Computed properties of Sn4Ge8SeS3Te8 (P3m1)

Sn4Ge8SeS3Te8 was built from SnGe2SeTe2 (P3m1; itself made from GeTe by substitution) by replacing 75% of the Se by S in an ordered pattern.

How was it computed?
Structure relaxed by PBE in the program VASP. Relaxed separately: the machine-learned potential PET-MAD-S 1.6.

Computing times, on virtual CPUs of a shared server
Method | k-points | Work | Runs | Total CPU time
PBE (VASP) | 3×3×2 | 5 cells of 24 atoms, relaxed | 41 | 7.1 h
PBE0 (VASP) | 2×2×1 | 5 cells of 24 atoms, fixed geometry | 5 | 46 min
PET-MAD-S 1.6 | n/a | 5 cells of 24 atoms, relaxed, some with phonons and elastic constants | 134 | 1 min
This crystal was computed as one of a series. A total includes any relaxation, mostly from another method's geometry, and further runs for band edges, spin states, other properties or references, whose cells and meshes can differ.

Spin-orbit coupling is left out of the properties listed below, though the crystal holds Te. The formation energy's elemental references include the S8 molecule.

Where are the atoms?
Trigonal, P3m1 (No. 156), with a = 8.406 Å, c = 10.895 Å
Ge 1a (0, 0, 0.6617), 3d (0.0009, 0.5005, 0.6598), 3d (0.3365, 0.1682, 0.3239), 1b (1/3, 2/3, 0.3219)
S 3d (0.3314, 0.1657, 0.8436)
Se 1b (1/3, 2/3, 0.8357)
Sn 3d (0.1620, 0.3240, 0.9658), 1c (2/3, 1/3, 0.9621)
Te 3d (0.1665, 0.3331, 0.5235), 1c (2/3, 1/3, 0.5212), 1a (0, 0, 0.1894), 3d (0.5002, 0.0005, 0.1862)

What is known of its stability?
At 0 K, PET-MAD-S 1.6 finds no imaginary vibration at the zone centre.

What does the calculation predict?
Band gap (eV): PBE gives 0.55
Formation energy (eV/atom): PBE gives −0.189, PET-MAD-S 1.6 gives −0.158
Volume per atom (Å³): PBE gives 27.78, PET-MAD-S 1.6 gives 27.65
Bulk modulus (GPa): PET-MAD-S 1.6 gives 29
Harmonic-mean electron mass (m_e): PBE gives 0.323
Harmonic-mean hole mass (m_e): PBE gives 0.16

In PBE the gap is direct in this ordered cell.